Relaxed structures: MgCu2

The amount of Fe in strained MgCu2 was varied, by putting it in place of one Cu atom (site 2 of 2) in cells of 24 and 6 atoms. In each cell the atoms and the lattice normal to the strained plane relaxed.

MgCu2 (R-3m), under -1.5% of biaxial strain in the (111) plane, relaxed in PBEsol (VASP):
{"group": "R-3m", "cell": {"a": 4.835, "c": 12.158}, "sites": [["Cu", "3a", 0, 0, 0], ["Cu", "9d", 0, 0.5, 0.5], ["Mg", "6c", 0, 0, 0.3757]]}

Fe substituting for Cu (site 2 of 2) in MgCu2 (R-3m), under -1.5% of biaxial strain in the (111) plane, 6.25% Fe, spin-polarized, relaxed in PBEsol (VASP):
{"group": "R-3m", "cell": {"a": 9.67, "c": 12.173}, "sites": [["Cu", "9e", 0, 0.5, 0], ["Cu", "18g", 0, 0.2491, 0.5], ["Cu", "18h", 0.0837, 0.1674, 0.1643], ["Fe", "3a", 0, 0, 0], ["Mg", "6c", 0, 0, 0.3741], ["Mg", "18h", 0.0002, 0.5001, 0.3756]]}

Fe substituting for Cu (site 2 of 2) in MgCu2 (R-3m), under -1.5% of biaxial strain in the (111) plane, 25% Fe, spin-polarized, relaxed in PBEsol (VASP):
{"group": "R-3m", "cell": {"a": 4.835, "c": 12.161}, "sites": [["Cu", "9e", 0, 0.5, 0], ["Fe", "3b", 0, 0, 0.5], ["Mg", "6c", 0, 0, 0.1257]]}
